Ba2SrLu4O9 (R3)

Ba2SrLu4O9 was built from Ba3Lu4O9 (R3) by replacing 33.3% of the Ba by Sr in an ordered pattern.

The geometry is from HSE06 (VASP, 520 eV cutoff) under symmetry constraints. Values from r2SCAN (VASP) and the machine-learned potential MACE-MPA-0 follow a separate relaxation.

Computing times, on virtual CPUs of a shared AMD EPYC server
Method | k-points | One run
HSE06 (VASP) | 2×2×2 | 7.5 min on 16 CPUs
r2SCAN (VASP) | 6×6×6 | 9 min on 16 CPUs
MACE-MPA-0 | n/a | under 1 s on 1 CPU
One run is the wall time to compute the 16-atom cell from scratch, at fixed geometry with those k-points, plus any analysis of its bands, orbitals and charges, which differs between methods. Semilocal runs correct the energies, forces and stresses of HSE06 (VASP) for a coarse k-mesh, and a single run's time leaves them out.

The HSE06 k-mesh is coarse, which can put its gap about 0.1 eV off.

Property | HSE06 | r2SCAN | MACE-MPA-0
Band gap (eV) | 5.11 | 4.00 | n/a
Formation energy (eV/atom) | −3.351 | −3.539 | −3.438
Volume per atom (Å³) | 16.00 | 15.94 | 16.03
Bulk modulus (GPa) | n/a | n/a | 113
Harmonic-mean electron mass (m_e) | n/a | 0.453 | n/a
Harmonic-mean hole mass (m_e) | n/a | 1.16 | n/a

In HSE06 the gap is direct; the valence edge is mainly O p.

At 0 K, MACE-MPA-0 finds no imaginary vibration in a supercell of 64 atoms. Its HSE06 energy of mixing from Ba3Lu4O9 and Sr3Lu4O9 in the R3 structure is −10 meV/atom.

The crystal is trigonal (R3). Its primitive cell in extended XYZ format, in Å:
16
Lattice="-5.9681 0 0 2.9841 -5.1685 0 2.9841 1.7228 8.3007" pbc="T T T"
O 0.323 -1.716 2.112
O 1.337 -4.59 2.112
O -1.66 -4.031 2.112
O 2.364 -3.349 7.632
O 1.886 -0.373 7.632
O -1.266 -1.447 7.632
O 1.235 -1.146 4.92
O -1.61 -0.496 4.92
O 3.359 -3.526 4.92
Sr 0 0 0.168
Ba 0 -3.446 4.312
Ba -2.984 -1.723 2.266
Lu 0 -3.446 0.838
Lu 2.984 -1.723 6.068
Lu 0 0 6.57
Lu 0 0 3.433